Ga2AlB3N2P4 (Cm)

This crystal was modelled from GaB2NAs2 (P3m1; itself made from BAs by substitution) by replacing 25% of the B by Al in an ordered pattern, then replacing As by P.

Our DFT code relaxed the cell in PBEsol, with our DFT code's soft PAW datasets, plane waves to 420 eV, Gaussian smearing of 0.1 eV. That geometry also served for the hybrid HSE06 (VASP). A copy was also relaxed with the machine-learned potential PET-MAD-S 1.6.

Computing times, on virtual CPUs of a shared AMD EPYC server
Method | k-points | One run
PBEsol (our DFT code) | 9×6×9 | 2 min on 1 CPU
r2SCAN (our DFT code) | 9×6×9 | 1.9 min on 1 CPU
ωB97X (VASP) | 5×3×5 | not given
HSE06 (VASP) | 5×3×5 | not given
PET-MAD-S 1.6 | n/a | under 1 s on 1 CPU
One run is the wall time to compute the 12-atom cell from scratch, at fixed geometry with those k-points, plus any analysis of its bands, orbitals and charges, which differs between methods.

The formation energy's elemental references include orthorhombic P.

Property | PBEsol | HSE06 | PET-MAD-S 1.6
Band gap (eV) | 0.08 | 1.06 | n/a
Formation energy (eV/atom) | −0.337 | n/a | −0.403
Volume per atom (Å³) | 13.06 | n/a | 13.07
Bulk modulus (GPa) | 140 | n/a | 138

The PBEsol gap is so narrow that the bands may be crossed or inverted. ωB97X typically makes a semiconductor's gap 4.2 eV too wide. The hybrid ωB97X in the program VASP disagrees on the band gap, giving 5.92 eV.

At 0 K, PBEsol finds no imaginary vibration at the zone centre.

{"space_group": "Cm (No. 8)", "abc_angstrom": [17.396, 3.291, 5.795], "angles": [90, 109.14, 90], "sites": [["Al", "2a", 0.1176, 0, 0.116], ["B", "2a", 0.618, 0, 0.6167], ["B", "2a", 0.4437, 0, 0.7755], ["B", "2a", 0.9447, 0, 0.2797], ["N", "2a", 0.3496, 0, 0.6784], ["N", "2a", 0.8484, 0, 0.1863], ["Ga", "2a", 0.811, 0, 0.4802], ["Ga", "2a", 0.309, 0, 0.9717], ["P", "2a", 0.9804, 0, 0.9818], ["P", "2a", 0.4928, 0, 0.4914], ["P", "2a", 0.6713, 0, 0.3723], ["P", "2a", 0.1636, 0, 0.8]]}